Computed properties of W3Mo2N5 (Amm2)

The starting structure is that of WN (P-6m2), with 2/5 of the W replaced by Mo in one ordered arrangement.

Quantum ESPRESSO relaxed the cell in PBEsol, with GBRV 1.5 ultrasoft PBEsol pseudopotentials, cutoffs of 50 Ry for the orbitals and 400 Ry for the density, and Gaussian smearing of 0.1 eV. A copy was also relaxed with the machine-learned potential PET-OMat-S.

Computing times, on virtual CPUs of a shared server
Method | k-points | One run
PBEsol (Quantum ESPRESSO) | 11×11×11 | 5.6 min on 16 CPUs
PET-OMat-S | n/a | under 1 s on 1 CPU
One run is the wall time to compute the 10-atom cell from scratch, at fixed geometry with those k-points, plus any analysis of its bands, orbitals and charges, which differs between methods.

The density of states is a broadened average over interpolated bands, and can be 20% or more from the value at the Fermi level itself. The k-mesh alone can make changes of about 3% in the density of states, so its trend here is hardly resolved.

data_W3Mo2N5
_symmetry_space_group_name_H-M 'Amm2'
_symmetry_Int_Tables_number 38
_cell_length_a 2.855
_cell_length_b 2.842
_cell_length_c 24.656
_cell_angle_alpha 90
_cell_angle_beta 90
_cell_angle_gamma 90
loop_
_atom_site_label
_atom_site_fract_x
_atom_site_fract_y
_atom_site_fract_z
N1 0 0 0.467
N2 0 0 0.8674
N3 0 0 0.2659
N4 0 0 0.6676
N5 0 0 0.0657
Mo1 0.5 0 0.799
Mo2 0.5 0 0.5994
W1 0.5 0 0.0005
W2 0.5 0 0.4003
W3 0.5 0 0.2006

Method | Formation energy (eV/atom) | Volume per atom (Å³) | Bulk modulus (GPa) | Density of states at E_F (states/eV per atom)
PBEsol | −0.406 | 10.01 | n/a | 0.51
PET-OMat-S | −0.294 | 10.28 | 356 | n/a

It has no band gap in PBEsol, and the states at the Fermi level are mainly W d and Mo d.

At 0 K, PET-OMat-S finds no imaginary vibration in a supercell of 40 atoms.